Mg4HgSeTe4 (Imm2)

This crystal was derived from Cd4HgSeTe4 (Imm2; itself made from CdTe by substitution) by replacing Cd by Mg.

How was it computed?
Our DFT code relaxed the cell in HSE06, with our DFT code's soft PAW datasets, plane waves to 420 eV, Gaussian smearing of 0.02 eV, and energies, forces and stresses corrected to twice the k-points along each axis by r2SCAN's change. A copy was also relaxed with r2SCAN (our DFT code) and the machine-learned potential MACE-MPA-0+D3(BJ).

Computing times, on virtual CPUs of a shared AMD EPYC server
Method | k-points | One run
HSE06 (our DFT code) | 3×3×3 | 1.8 min on 2 CPUs
r2SCAN (our DFT code) | 5×5×5 | 3.2 min on 1 CPU
LAK (VASP) | 5×5×5 | not given
MS1 (VASP) | 5×5×5 | not given
DD-RSH-CAM (VASP) | 3×3×3 | not given
MACE-MPA-0+D3(BJ) | n/a | under 1 s on 1 CPU
One run is the wall time to compute the 10-atom cell from scratch, at fixed geometry with those k-points, plus any analysis of its bands, orbitals and charges, which differs between methods. One run of DD-RSH-CAM (VASP) leaves out the run for its permittivity. Semilocal runs correct the energies, forces and stresses of HSE06 (our DFT code) for a coarse k-mesh, and a single run's time leaves them out.

Spin-orbit coupling is left out of the properties listed below, though the crystal holds Hg and Te. The HSE06 k-mesh is coarse, which can put its gap about 0.1 eV off.

Where are the atoms?
The crystal is orthorhombic (Imm2). Its primitive cell in extended XYZ format, in Å:
10
Lattice="-4.5326 0 0 0 0 -6.3626 2.2663 -11.3179 -3.1813" pbc="T T T"
Se 0 0 -1.54
Mg 0 -6.772 -6.374
Mg -2.266 -9.211 -3.24
Mg 0 -2.106 -6.421
Mg -2.266 -4.545 -3.193
Te -2.266 -6.853 -4.759
Te 0 -9.067 -7.97
Te -2.266 -2.251 -4.789
Te 0 -4.465 -1.578
Hg -2.266 0 -3.083

What does the calculation predict?
Property | Method and value
Band gap (eV) | HSE06 gives 2.18, r2SCAN gives 1.78
Formation energy (eV/atom) | HSE06 gives −0.922, r2SCAN gives −0.924, MACE-MPA-0+D3(BJ) gives −0.716
Volume per atom (Å³) | HSE06 gives 32.64, r2SCAN gives 32.68, MACE-MPA-0+D3(BJ) gives 32.21
Bulk modulus (GPa) | HSE06 gives 39, r2SCAN gives 39, MACE-MPA-0+D3(BJ) gives 41

In HSE06 the gap is direct. LDA in the program GPAW disagrees on the band gap, giving 1.20 eV.

What is known of its stability?
At 0 K, PBEsol in our DFT code finds no imaginary vibration at the zone centre.